Relaxed structures: Cu2InAlO4

One point defect at a time was put into Cu2InAlO4: In-on-Al antisite; Cu vacancy (site 1 of 2); Cu vacancy (site 2 of 2). The perfect cell has 32 atoms. Its lattice was held, and the atoms relaxed.

Cu2InAlO4 (P2/m), relaxed in vdW-DF (SIESTA):
{"group": "P2/m", "cell": {"a": 5.559, "b": 3.152, "c": 6.15, "beta": 107.98}, "sites": [["Al", "1g", 0.5, 0, 0.5], ["Cu", "1a", 0, 0, 0], ["Cu", "1e", 0.5, 0.5, 0], ["In", "1f", 0, 0.5, 0.5], ["O", "2m", 0.1436, 0, 0.3235], ["O", "2n", 0.4193, 0.5, 0.6738]]}

A neutral In-on-Al antisite in Cu2InAlO4 (P2/m), 32-atom cell, relaxed in PBEsol (VASP):
{"group": "C2/m", "cell": {"a": 10.818, "b": 12.242, "c": 6.704, "beta": 122.12}, "sites": [["Al", "2d", 0, 0.5, 0.5], ["Al", "4h", 0, 0.2548, 0.5], ["Cu", "2a", 0, 0, 0], ["Cu", "2b", 0, 0.5, 0], ["Cu", "4g", 0, 0.249, 0], ["Cu", "8j", 0.2448, 0.3672, 0.9946], ["In", "2c", 0, 0, 0.5], ["In", "8j", 0.244, 0.3727, 0.4944], ["O", "4i", 0.0876, 0.5, 0.318], ["O", "4i", 0.1086, 0, 0.3157], ["O", "8j", 0.0873, 0.248, 0.3182], ["O", "8j", 0.126, 0.3769, 0.6738], ["O", "8j", 0.1384, 0.1404, 0.6849]]}

A neutral In-on-Al antisite in Cu2InAlO4 (P2/m), 32-atom cell, relaxed in vdW-DF (SIESTA):
{"group": "C2/m", "cell": {"a": 11.119, "b": 12.607, "c": 6.9, "beta": 122.04}, "sites": [["Al", "2d", 0, 0.5, 0.5], ["Al", "4h", 0, 0.2552, 0.5], ["Cu", "2a", 0, 0, 0], ["Cu", "2b", 0, 0.5, 0], ["Cu", "4g", 0, 0.2503, 0], ["Cu", "8j", 0.2443, 0.3669, 0.9941], ["In", "2c", 0, 0, 0.5], ["In", "8j", 0.2442, 0.3726, 0.495], ["O", "4i", 0.0884, 0.5, 0.3204], ["O", "4i", 0.1092, 0, 0.3173], ["O", "8j", 0.088, 0.2484, 0.3206], ["O", "8j", 0.1248, 0.3769, 0.6711], ["O", "8j", 0.1375, 0.1408, 0.683]]}

A neutral Cu vacancy (site 1 of 2) in Cu2InAlO4 (P2/m), 32-atom cell, relaxed in PBEsol (VASP):
{"group": "C2/m", "cell": {"a": 10.818, "b": 12.242, "c": 6.704, "beta": 122.12}, "sites": [["Al", "2c", 0, 0, 0.5], ["Al", "2d", 0, 0.5, 0.5], ["Al", "4h", 0, 0.2528, 0.5], ["Cu", "2b", 0, 0.5, 0], ["Cu", "4g", 0, 0.2693, 0], ["Cu", "8j", 0.2425, 0.3685, 0.0042], ["In", "8j", 0.2399, 0.1231, 0.4791], ["O", "4i", 0.0848, 0, 0.3226], ["O", "4i", 0.0914, 0.5, 0.3232], ["O", "8j", 0.0909, 0.2571, 0.3198], ["O", "8j", 0.1284, 0.3764, 0.6812], ["O", "8j", 0.129, 0.1317, 0.6771]]}

A neutral Cu vacancy (site 1 of 2) in Cu2InAlO4 (P2/m), 32-atom cell, relaxed in vdW-DF (SIESTA):
{"group": "C2/m", "cell": {"a": 11.119, "b": 12.607, "c": 6.9, "beta": 122.04}, "sites": [["Al", "2c", 0, 0, 0.5], ["Al", "2d", 0, 0.5, 0.5], ["Al", "4h", 0, 0.2527, 0.5], ["Cu", "2b", 0, 0.5, 0], ["Cu", "4g", 0, 0.2631, 0], ["Cu", "8j", 0.2471, 0.37, 0.0024], ["In", "8j", 0.2412, 0.1231, 0.4838], ["O", "4i", 0.0862, 0, 0.3267], ["O", "4i", 0.091, 0.5, 0.3246], ["O", "8j", 0.0914, 0.2558, 0.3225], ["O", "8j", 0.1275, 0.1315, 0.6762], ["O", "8j", 0.1278, 0.3763, 0.6775]]}

A neutral Cu vacancy (site 2 of 2) in Cu2InAlO4 (P2/m), 32-atom cell, relaxed in PBEsol (VASP):
{"group": "C2/m", "cell": {"a": 10.818, "b": 12.242, "c": 6.704, "beta": 122.12}, "sites": [["Al", "8j", 0.2445, 0.1217, 0.4933], ["Cu", "2b", 0, 0.5, 0], ["Cu", "4g", 0, 0.2581, 0], ["Cu", "8j", 0.2445, 0.3675, 0.9974], ["In", "2c", 0, 0, 0.5], ["In", "2d", 0, 0.5, 0.5], ["In", "4h", 0, 0.2507, 0.5], ["O", "4i", 0.1165, 0.5, 0.3196], ["O", "4i", 0.124, 0, 0.3385], ["O", "8j", 0.1209, 0.2519, 0.3225], ["O", "8j", 0.1613, 0.3755, 0.6803], ["O", "8j", 0.1621, 0.1282, 0.6847]]}

A neutral Cu vacancy (site 2 of 2) in Cu2InAlO4 (P2/m), 32-atom cell, relaxed in vdW-DF (SIESTA):
{"group": "C2/m", "cell": {"a": 11.119, "b": 12.607, "c": 6.9, "beta": 122.04}, "sites": [["Al", "8j", 0.244, 0.1212, 0.4933], ["Cu", "2b", 0, 0.5, 0], ["Cu", "4g", 0, 0.2522, 0], ["Cu", "8j", 0.2494, 0.3711, 0.9976], ["In", "2c", 0, 0, 0.5], ["In", "2d", 0, 0.5, 0.5], ["In", "4h", 0, 0.2507, 0.5], ["O", "4i", 0.1172, 0.5, 0.3209], ["O", "4i", 0.1256, 0, 0.3396], ["O", "8j", 0.1217, 0.2502, 0.3248], ["O", "8j", 0.1608, 0.3756, 0.6769], ["O", "8j", 0.161, 0.1277, 0.6828]]}
